Relaxed structures: In

A uniaxial stress strained pure In along [110]. Positive strain is tensile. The atoms and the rest of the lattice relaxed, so that the only stress is the imposed one.

In (I4/mmm), relaxed in vdW-DF2 (SIESTA):
{"group": "I4/mmm", "cell": {"a": 3.462, "c": 5.752}, "sites": [["In", "2a", 0, 0, 0]]}

In (I4/mmm), -0.8% uniaxial strain along [110], relaxed in r2SCAN (our DFT code):
{"group": "Fmmm", "cell": {"a": 4.502, "b": 4.547, "c": 5.117}, "sites": [["In", "4a", 0, 0, 0]]}

In (I4/mmm), -0.8% uniaxial strain along [110], relaxed in PBEsol (our DFT code):
{"group": "Fmmm", "cell": {"a": 4.47, "b": 4.517, "c": 5.047}, "sites": [["In", "4a", 0, 0, 0]]}

In (I4/mmm), -0.8% uniaxial strain along [110], relaxed in vdW-DF2 (SIESTA):
{"group": "Fmmm", "cell": {"a": 4.859, "b": 4.922, "c": 5.764}, "sites": [["In", "4a", 0, 0, 0]]}

In (I4/mmm), +0.8% uniaxial strain along [110], relaxed in r2SCAN (our DFT code):
{"group": "Fmmm", "cell": {"a": 4.531, "b": 4.575, "c": 5.085}, "sites": [["In", "4a", 0, 0, 0]]}

In (I4/mmm), +0.8% uniaxial strain along [110], relaxed in PBEsol (our DFT code):
{"group": "Fmmm", "cell": {"a": 4.497, "b": 4.542, "c": 5.018}, "sites": [["In", "4a", 0, 0, 0]]}

In (I4/mmm), +0.8% uniaxial strain along [110], relaxed in vdW-DF2 (SIESTA):
{"group": "Fmmm", "cell": {"a": 4.869, "b": 4.937, "c": 5.731}, "sites": [["In", "4a", 0, 0, 0]]}

In (I4/mmm), +1.6% uniaxial strain along [110], relaxed in r2SCAN (our DFT code):
{"group": "Fmmm", "cell": {"a": 4.523, "b": 4.611, "c": 5.066}, "sites": [["In", "4a", 0, 0, 0]]}

In (I4/mmm), +1.6% uniaxial strain along [110], relaxed in PBEsol (our DFT code):
{"group": "Fmmm", "cell": {"a": 4.486, "b": 4.578, "c": 4.999}, "sites": [["In", "4a", 0, 0, 0]]}

In (I4/mmm), +1.6% uniaxial strain along [110], relaxed in vdW-DF2 (SIESTA):
{"group": "Fmmm", "cell": {"a": 4.818, "b": 4.976, "c": 5.756}, "sites": [["In", "4a", 0, 0, 0]]}

In (I4/mmm), +1.6% uniaxial strain along [110], other dimensions held, relaxed in r2SCAN (our DFT code):
{"group": "Fmmm", "cell": {"a": 4.538, "b": 4.611, "c": 5.102}, "sites": [["In", "4a", 0, 0, 0]]}

In (I4/mmm), +1.6% uniaxial strain along [110], other dimensions held, relaxed in PBEsol (our DFT code):
{"group": "Fmmm", "cell": {"a": 4.506, "b": 4.578, "c": 5.033}, "sites": [["In", "4a", 0, 0, 0]]}

In (I4/mmm), +1.6% uniaxial strain along [110], other dimensions held, relaxed in vdW-DF2 (SIESTA):
{"group": "Fmmm", "cell": {"a": 4.898, "b": 4.976, "c": 5.746}, "sites": [["In", "4a", 0, 0, 0]]}
